Computed properties of Hf2PtAu (Cmmm)

Hf2PtAu was modelled from Nb2PtAu (Cmmm) by replacing Nb by Hf.

We optimised the atoms and lattice with plane-wave r2SCAN in our DFT code, keeping the symmetry. For comparison we relaxed it with PBEsol (our DFT code).

Computing times, on virtual CPUs of a shared AMD EPYC server
Method | k-points | One run
r2SCAN (our DFT code) | 9×9×14 | 71 s on 1 CPU
PBEsol (our DFT code) | 9×9×14 | 69 s on 1 CPU
revTPSS (VASP) | 9×9×14 | not given
OFR2 (VASP) | 9×9×14 | not given
HSE06 (our DFT code) | 7×7×11 | 47 s on 6 CPUs
HISS (our DFT code) | 7×7×11 | 53 s on 6 CPUs
One run is the wall time to compute the 4-atom cell from scratch, at fixed geometry with those k-points, plus any analysis of its bands, orbitals and charges, which differs between methods.

The cell's proportions changed by 50% as it relaxed. To within 0.02 Å, the relaxed crystal has the higher symmetry P4/mmm. A machine-learned potential finds that this structure, once disturbed, distorts and gains at least 106 meV per atom. In a test of crystals so near a higher symmetry, about one in twenty had stopped over 1 meV per atom short of its minimum. The plasma energy is the unscreened one, from the bands' slopes on the Fermi surface, which was sampled on a fine grid of its own, and not on the k-mesh. It is not the plasmon's energy, which is shifted by transitions between bands. Among metals that have been measured, Drude fits to optical data mostly come within 10% of such values for simple and noble metals. They are up to about 40% lower for transition metals and their compounds, and lower still for strongly correlated ones. The mean over directions is a root mean square. Spin-orbit coupling can matter with Au, Hf and Pt: in tests on metals with 5d elements, it lowered the plasma energy by 5% typically and 17% at most. The product ρλ of resistivity and mean free path follows from the Fermi surface alone, which was sampled on a fine grid of its own, and not on the k-mesh. It assumes one mean free path λ for all electrons, and gives neither ρ nor λ by itself. The smaller it is, the less resistivity a thin film's or wire's surfaces add. As a guide to real films it is rough: among metals that have been measured, fits to resistivity against thickness match it for some, and are larger for most, at times tenfold. The mean over directions is a harmonic one. Spin-orbit coupling can matter with Au, Hf and Pt: in tests on W and Pt, it raised ρλ by 10 to 25%.

The crystal is orthorhombic (Cmmm). Its primitive cell in extended XYZ format, in Å:
4
Lattice="3.3369 -3.3316 0 3.3369 3.3316 0 0 0 3.377" pbc="T T T"
Hf 1.668 1.666 0
Hf 1.668 -1.666 0
Pt 3.337 0 1.689
Au 0 0 1.689

Formation energy (eV/atom): r2SCAN gives −0.718, PBEsol gives −0.695
Volume per atom (Å³): r2SCAN gives 18.77, PBEsol gives 18.40
Drude plasma energy (mean over directions), in eV: r2SCAN gives 5.80, PBEsol gives 5.84
Resistivity times mean free path, ρλ (mean over directions), in 10⁻¹⁶ Ω m²: r2SCAN gives 8.30, PBEsol gives 7.87

It has no band gap in r2SCAN. It has none in HSE06 or HISS either.

At 0 K, PBEsol finds it unstable, with imaginary vibration at the zone centre (down to 57i cm⁻¹).